Relaxed structures: ScSnF5

In ScSnF5, every F atom was replaced by H, Cl or Br. Each began in the structure of ScSnF5, and the atoms and the lattice relaxed within its symmetry.

ScSnF5 (Immm), unstable to distortion according to a learned potential, relaxed in PBEsol (VASP):
{"group": "Immm", "cell": {"a": 4.047, "b": 6.947, "c": 8.557}, "sites": [["F", "2b", 0, 0.5, 0.5], ["F", "4g", 0, 0.2936, 0], ["F", "4i", 0, 0, 0.2323], ["Sc", "2a", 0, 0, 0], ["Sn", "2c", 0, 0, 0.5]]}

ScSnH5 (Immm), unstable to distortion according to a learned potential, relaxed in PBEsol (VASP):
{"group": "Immm", "cell": {"a": 3.809, "b": 5.843, "c": 7.964}, "sites": [["H", "2b", 0, 0.5, 0.5], ["H", "4g", 0, 0.3356, 0], ["H", "4i", 0, 0, 0.2478], ["Sc", "2a", 0, 0, 0], ["Sn", "2c", 0, 0, 0.5]]}

ScSnCl5 (Immm), unstable to distortion according to a learned potential, relaxed in PBEsol (VASP):
{"group": "Immm", "cell": {"a": 4.881, "b": 8.251, "c": 10.323}, "sites": [["Cl", "2b", 0, 0.5, 0.5], ["Cl", "4g", 0, 0.3024, 0], ["Cl", "4i", 0, 0, 0.2369], ["Sc", "2a", 0, 0, 0], ["Sn", "2c", 0, 0, 0.5]]}

ScSnBr5 (Immm), unstable to distortion according to a learned potential, relaxed in PBEsol (VASP):
{"group": "Immm", "cell": {"a": 5.147, "b": 8.718, "c": 10.899}, "sites": [["Br", "2b", 0, 0.5, 0.5], ["Br", "4g", 0, 0.3044, 0], ["Br", "4i", 0, 0, 0.2393], ["Sc", "2a", 0, 0, 0], ["Sn", "2c", 0, 0, 0.5]]}
